Computed properties of LaPdPtGe2 (C2)

LaPdPtGe2 was derived from CaPdPtGe2 (I-4m2) by replacing Ca by La, then rearranging the Pd and Pt atoms into a pattern of space group C2.

Method
The geometry is from r2SCAN (our DFT code, 500 eV cutoff) under symmetry constraints. Single-point runs followed with the hybrid HSE06 (our DFT code). Values from PBEsol (our DFT code) follow a separate relaxation.

Computing times, on virtual CPUs of a shared Intel Xeon server
Method | k-points | One run
r2SCAN (our DFT code) | 6×6×6 | 2.8 min on 8 CPUs
r2SCAN (VASP) | 6×6×6 | not given
PBEsol (our DFT code) | 6×6×6 | 2.6 min on 6 CPUs
r2SCAN+SOC (our DFT code) | 6×6×6 | 9 min on 8 CPUs
HSE06 (our DFT code) | 6×6×6 | 7.5 min on 16 CPUs
HSE03 (our DFT code) | 6×6×6 | 9.7 min on 16 CPUs
PBEsol+DMFT (w2dynamics) | 6×6×6 | not given
One run is the wall time to compute the 15-atom cell from scratch, at fixed geometry with those k-points, plus any analysis of its bands, orbitals and charges, which differs between methods. DMFT's k-points and times are for primitive cells, which can have fewer atoms, and one run covers its bands and all the iterations of its loop.

A machine-learned potential finds that this structure, once disturbed, distorts and gains at least 11 meV per atom. HSE06 tends to make a metal's bands too wide and its moments too large, so a GGA is often nearer to measurement. The density of states is a broadened average over interpolated bands, and can be 20% or more from the value at the Fermi level itself.

Properties
Property | Method and value
Formation energy (eV/atom) | r2SCAN gives −0.927, PBEsol gives −0.898
Volume per atom (Å³) | r2SCAN gives 19.70, PBEsol gives 19.06
Density of states within 0.4 eV of E_F (states/eV per atom) | r2SCAN gives 0.49, HSE06 gives 0.40, PBEsol gives 0.62

It has no band gap in r2SCAN. It has none in HSE06 or HSE03 either. Dynamical mean-field theory (PBEsol+DMFT in w2dynamics; U = 5.1 eV and J = 0.7 eV on Pd d; no 4f states) describes the paramagnet at 600 K. Such results depend on U and J. The paramagnet is a Fermi liquid. It has a mass enhancement of 1.0 and no large unscreened d moment.

Stability
At 0 K, the machine-learned potential MACE-MPA-0 finds no imaginary vibration in a supercell of 60 atoms.

Structure
{"space_group": "C2 (No. 5)", "abc_angstrom": [6.103, 19.409, 5.795], "angles": [90, 120.58, 90], "sites": [["La", "2a", 0, 0.0011, 0], ["La", "2a", 0, 0.3331, 0], ["La", "2a", 0, 0.6662, 0], ["Ge", "4c", 0.107, 0.5001, 0.2589], ["Ge", "4c", 0.1107, 0.8333, 0.2526], ["Ge", "4c", 0.1065, 0.1664, 0.265], ["Pd", "2b", 0, 0.409, 0.5], ["Pd", "2b", 0, 0.744, 0.5], ["Pt", "2b", 0, 0.0701, 0.5], ["Pd", "2b", 0, 0.9216, 0.5], ["Pt", "2b", 0, 0.2605, 0.5], ["Pt", "2b", 0, 0.5948, 0.5]]}